Relaxed structures: InGaP2

In InGaP2, one Ga atom in 8 (site 3 of 3) was replaced by Al, Si or Sn. All runs used one cell of 32 atoms, in which the atoms and the lattice relaxed.

InGaP2 (P-4m2), relaxed in HSEsol:
{"group": "P-4m2", "cell": {"a": 3.974, "c": 22.665}, "sites": [["Ga", "1b", 0.5, 0.5, 0], ["Ga", "1c", 0.5, 0.5, 0.5], ["Ga", "2e", 0, 0, 0.3844], ["In", "2e", 0, 0, 0.1251], ["In", "2f", 0.5, 0.5, 0.2594], ["P", "2g", 0, 0.5, 0.1922], ["P", "2g", 0, 0.5, 0.4422], ["P", "2g", 0, 0.5, 0.673], ["P", "2g", 0, 0.5, 0.9426]]}

InGaP2 (P-4m2), relaxed in HSE06:
{"group": "P-4m2", "cell": {"a": 4.008, "c": 22.864}, "sites": [["Ga", "1b", 0.5, 0.5, 0], ["Ga", "1c", 0.5, 0.5, 0.5], ["Ga", "2e", 0, 0, 0.3843], ["In", "2e", 0, 0, 0.1251], ["In", "2f", 0.5, 0.5, 0.2593], ["P", "2g", 0, 0.5, 0.1922], ["P", "2g", 0, 0.5, 0.4422], ["P", "2g", 0, 0.5, 0.6731], ["P", "2g", 0, 0.5, 0.9426]]}

Al substituting for Ga (site 3 of 3) in InGaP2 (P-4m2), 1 in 8, relaxed in r2SCAN:
{"group": "I-42m", "cell": {"a": 5.664, "c": 45.728}, "sites": [["Al", "2a", 0, 0, 0], ["Ga", "2b", 0, 0, 0.5], ["Ga", "4e", 0, 0, 0.25], ["Ga", "8h", 0, 0.5, 0.0577], ["In", "4e", 0, 0, 0.1202], ["In", "4e", 0, 0, 0.3799], ["In", "8h", 0, 0.5, 0.1875], ["P", "8i", 0.2498, 0.2498, 0.0862], ["P", "8i", 0.2498, 0.2498, 0.4712], ["P", "8i", 0.2499, 0.2499, 0.3462], ["P", "8i", 0.25, 0.25, 0.2214]]}

Al substituting for Ga (site 3 of 3) in InGaP2 (P-4m2), 1 in 8, relaxed in PBEsol:
{"group": "I-42m", "cell": {"a": 5.647, "c": 45.519}, "sites": [["Al", "2a", 0, 0, 0], ["Ga", "2b", 0, 0, 0.5], ["Ga", "4e", 0, 0, 0.25], ["Ga", "8h", 0, 0.5, 0.0578], ["In", "4e", 0, 0, 0.1203], ["In", "4e", 0, 0, 0.3798], ["In", "8h", 0, 0.5, 0.1875], ["P", "8i", 0.2495, 0.2495, 0.4712], ["P", "8i", 0.2497, 0.2497, 0.0863], ["P", "8i", 0.2498, 0.2498, 0.3461], ["P", "8i", 0.25, 0.25, 0.2214]]}

Al substituting for Ga (site 3 of 3) in InGaP2 (P-4m2), 1 in 8, relaxed in HSEsol:
{"group": "I-42m", "cell": {"a": 5.624, "c": 45.323}, "sites": [["Al", "2a", 0, 0, 0], ["Ga", "2b", 0, 0, 0.5], ["Ga", "4e", 0, 0, 0.25], ["Ga", "8h", 0, 0.5, 0.0579], ["In", "4e", 0, 0, 0.1204], ["In", "4e", 0, 0, 0.3797], ["In", "8h", 0, 0.5, 0.1875], ["P", "8i", 0.2495, 0.2495, 0.4711], ["P", "8i", 0.2498, 0.2498, 0.0866], ["P", "8i", 0.2499, 0.2499, 0.3461], ["P", "8i", 0.25, 0.25, 0.2213]]}

Al substituting for Ga (site 3 of 3) in InGaP2 (P-4m2), 1 in 8, relaxed in HSE06:
{"group": "I-42m", "cell": {"a": 5.669, "c": 45.713}, "sites": [["Al", "2a", 0, 0, 0], ["Ga", "2b", 0, 0, 0.5], ["Ga", "4e", 0, 0, 0.25], ["Ga", "8h", 0, 0.5, 0.0578], ["In", "4e", 0, 0, 0.1204], ["In", "4e", 0, 0, 0.3797], ["In", "8h", 0, 0.5, 0.1875], ["P", "8i", 0.2499, 0.2499, 0.9712], ["P", "8i", 0.2499, 0.2499, 0.0865], ["P", "8i", 0.25, 0.25, 0.3461], ["P", "8i", 0.25, 0.25, 0.2213]]}

Si substituting for Ga (site 3 of 3) in InGaP2 (P-4m2), 1 in 8, spin-polarized, relaxed in r2SCAN:
{"group": "I-42m", "cell": {"a": 5.69, "c": 45.061}, "sites": [["Ga", "2b", 0, 0, 0.5], ["Ga", "4e", 0, 0, 0.2499], ["Ga", "8h", 0, 0.5, 0.0559], ["In", "4e", 0, 0, 0.1182], ["In", "4e", 0, 0, 0.3806], ["In", "8h", 0, 0.5, 0.1868], ["P", "8i", 0.2429, 0.2429, 0.9732], ["P", "8i", 0.2467, 0.2467, 0.5844], ["P", "8i", 0.2483, 0.2483, 0.8473], ["P", "8i", 0.2497, 0.2497, 0.7211], ["Si", "2a", 0, 0, 0]]}

Si substituting for Ga (site 3 of 3) in InGaP2 (P-4m2), 1 in 8, spin-polarized, relaxed in PBEsol:
{"group": "I-42m", "cell": {"a": 5.673, "c": 44.871}, "sites": [["Ga", "2b", 0, 0, 0.5], ["Ga", "4e", 0, 0, 0.2499], ["Ga", "8h", 0, 0.5, 0.056], ["In", "4e", 0, 0, 0.1183], ["In", "4e", 0, 0, 0.3805], ["In", "8h", 0, 0.5, 0.1868], ["P", "8i", 0.2431, 0.2431, 0.9731], ["P", "8i", 0.2465, 0.2465, 0.5845], ["P", "8i", 0.2481, 0.2481, 0.8472], ["P", "8i", 0.2496, 0.2496, 0.7211], ["Si", "2a", 0, 0, 0]]}

Sn substituting for Ga (site 3 of 3) in InGaP2 (P-4m2), 1 in 8, relaxed in r2SCAN:
{"group": "I-42m", "cell": {"a": 5.731, "c": 45.577}, "sites": [["Ga", "2b", 0, 0, 0.5], ["Ga", "4e", 0, 0, 0.2501], ["Ga", "8h", 0, 0.5, 0.0593], ["In", "4e", 0, 0, 0.1215], ["In", "4e", 0, 0, 0.3793], ["In", "8h", 0, 0.5, 0.1879], ["P", "8i", 0.2358, 0.2358, 0.4693], ["P", "8i", 0.2477, 0.2477, 0.0872], ["P", "8i", 0.2487, 0.2487, 0.3456], ["P", "8i", 0.2496, 0.2496, 0.2216], ["Sn", "2a", 0, 0, 0]]}

Sn substituting for Ga (site 3 of 3) in InGaP2 (P-4m2), 1 in 8, relaxed in PBEsol:
{"group": "I-42m", "cell": {"a": 5.711, "c": 45.394}, "sites": [["Ga", "2b", 0, 0, 0.5], ["Ga", "4e", 0, 0, 0.25], ["Ga", "8h", 0, 0.5, 0.0594], ["In", "4e", 0, 0, 0.1216], ["In", "4e", 0, 0, 0.3791], ["In", "8h", 0, 0.5, 0.188], ["P", "8i", 0.2365, 0.2365, 0.4692], ["P", "8i", 0.248, 0.248, 0.0873], ["P", "8i", 0.2489, 0.2489, 0.3455], ["P", "8i", 0.2498, 0.2498, 0.2216], ["Sn", "2a", 0, 0, 0]]}

Sn substituting for Ga (site 3 of 3) in InGaP2 (P-4m2), 1 in 8, relaxed in HSE06:
{"group": "I-42m", "cell": {"a": 5.731, "c": 45.543}, "sites": [["Ga", "2b", 0, 0, 0.5], ["Ga", "4e", 0, 0, 0.25], ["Ga", "8h", 0, 0.5, 0.0594], ["In", "4e", 0, 0, 0.1214], ["In", "4e", 0, 0, 0.3792], ["In", "8h", 0, 0.5, 0.1879], ["P", "8i", 0.2379, 0.2379, 0.4695], ["P", "8i", 0.2483, 0.2483, 0.0873], ["P", "8i", 0.2491, 0.2491, 0.3456], ["P", "8i", 0.2498, 0.2498, 0.2214], ["Sn", "2a", 0, 0, 0]]}
